Trigonal Mn4Sb2AsP from first principles

This crystal was built from Hf4Sb2AsP (P-3m1) by replacing Hf by Mn.

Structure relaxed by r2SCAN in a DFT program. Relaxed separately: PBEsol and the machine-learned potential SevenNet-0.

Computing times, on virtual CPUs of a shared Intel Xeon server
Method | k-points | One run
r2SCAN | 13×13×3 | 1.7 min on 4 CPUs
PBEsol | 13×13×3 | 3.2 min on 1 CPU
SevenNet-0 | n/a | under 1 s on 1 CPU
One run is the wall time to compute the 8-atom cell from scratch, at fixed geometry with those k-points, plus any analysis of its bands, orbitals and charges, which differs between methods.

The cell's proportions changed by 23% as it relaxed. A machine-learned potential finds that this structure, once disturbed, distorts and gains at least 43 meV per atom. r2SCAN tends to overstate a metal's moments. The formation energy's elemental references include antiferromagnetic fcc Mn and orthorhombic P. Bulk Mn4Sb2AsP was computed with parallel spins. At its relaxed geometry under PBEsol, the lower of two antiparallel starts ends within 15 meV per magnetic atom, so the true order is left open. That test may not hold for r2SCAN, which finds much larger moments.

Property | Method and value
Formation energy (eV/atom) | r2SCAN gives −0.214, PBEsol gives −0.087, SevenNet-0 gives −0.158
Spin moment per atom (μB) | r2SCAN gives 1.58, PBEsol gives 1.00
Volume per atom (Å³) | r2SCAN gives 17.89, PBEsol gives 15.40, SevenNet-0 gives 16.18
Bulk modulus (GPa) | r2SCAN gives 81, PBEsol gives 102, SevenNet-0 gives 77

It has no band gap in r2SCAN. The hybrid HISS in a DFT program has no result, as it relaxes the crystal to another structure. The hybrid HSE06 in a DFT program has no result, as it relaxes the crystal to another structure.

At 0 K, PBEsol finds no imaginary vibration at the zone centre.

The crystal is trigonal (P-3m1). Its primitive cell in extended XYZ format, in Å:
8
Lattice="3.9711 0 0 -1.9855 3.4391 0 0 0 10.4819" pbc="T T T"
P 0 0 5.241
As 0 0 0
Sb 0 2.293 7.566
Sb 1.986 1.146 2.916
Mn 0 2.293 1.324
Mn 1.986 1.146 9.158
Mn 0 2.293 4.592
Mn 1.986 1.146 5.89